Relaxed structures: TaVO5

Hydrostatic pressure was applied to TaVO5. The atoms and the lattice relaxed at each pressure.

TaVO5 (I4mm), unstable to distortion according to a learned potential, relaxed in PBE (ABINIT):
{"group": "I4mm", "cell": {"a": 5.122, "c": 9.191}, "sites": [["O", "2a", 0, 0, 0.9927], ["O", "8c", 0.2426, 0.2426, 0.7524], ["Ta", "2a", 0, 0, 0.1975], ["V", "2a", 0, 0, 0.8004]]}

TaVO5 (I4mm), at 4 GPa, relaxed in PBE (ABINIT):
{"group": "I4mm", "cell": {"a": 5.101, "c": 9.01}, "sites": [["O", "2a", 0, 0, 0.9926], ["O", "8c", 0.2423, 0.2423, 0.7522], ["Ta", "2a", 0, 0, 0.1995], ["V", "2a", 0, 0, 0.7989]]}

TaVO5 (I4mm), at 8 GPa, relaxed in PBE (ABINIT):
{"group": "I4mm", "cell": {"a": 5.087, "c": 8.818}, "sites": [["O", "2a", 0, 0, 0.9928], ["O", "8c", 0.242, 0.242, 0.752], ["Ta", "2a", 0, 0, 0.2021], ["V", "2a", 0, 0, 0.7972]]}

TaVO5 (I4mm), at 12 GPa, relaxed in PBE (ABINIT):
{"group": "I4mm", "cell": {"a": 5.082, "c": 8.594}, "sites": [["O", "2a", 0, 0, 0.9934], ["O", "8c", 0.2415, 0.2415, 0.7514], ["Ta", "2a", 0, 0, 0.2062], ["V", "2a", 0, 0, 0.7949]]}
